Relaxed structures: PdCu4

In PdCu4, every Pd atom was replaced by Co, Ni or Ag. Each began in the structure of PdCu4, and the atoms and the lattice relaxed within its symmetry.

PdCu4 (P42/m), relaxed in PBEsol (VASP):
{"group": "P4_2/m", "cell": {"a": 5.807, "c": 7.157}, "sites": [["Cu", "2a", 0, 0, 0], ["Cu", "2f", 0.5, 0.5, 0.25], ["Cu", "4j", 0.192, 0.3958, 0.5], ["Cu", "8k", 0.0969, 0.7026, 0.2507], ["Pd", "4j", 0.2076, 0.3976, 0]]}

AgCu4 (P42/m), relaxed in PBEsol (VASP):
{"group": "P4_2/m", "cell": {"a": 5.794, "c": 7.43}, "sites": [["Ag", "4j", 0.2106, 0.3996, 0], ["Cu", "2a", 0, 0, 0], ["Cu", "2f", 0.5, 0.5, 0.25], ["Cu", "4j", 0.1855, 0.3916, 0.5], ["Cu", "8k", 0.0956, 0.7045, 0.2519]]}

CoCu4 (P42/m), held on the lattice of PdCu4, spin-polarized, relaxed in PBEsol (VASP):
{"group": "P4_2/m", "cell": {"a": 5.807, "c": 7.157}, "sites": [["Co", "4j", 0.1813, 0.4094, 0], ["Cu", "2a", 0, 0, 0], ["Cu", "2f", 0.5, 0.5, 0.25], ["Cu", "4j", 0.2043, 0.402, 0.5], ["Cu", "8k", 0.1043, 0.7017, 0.2545]]}
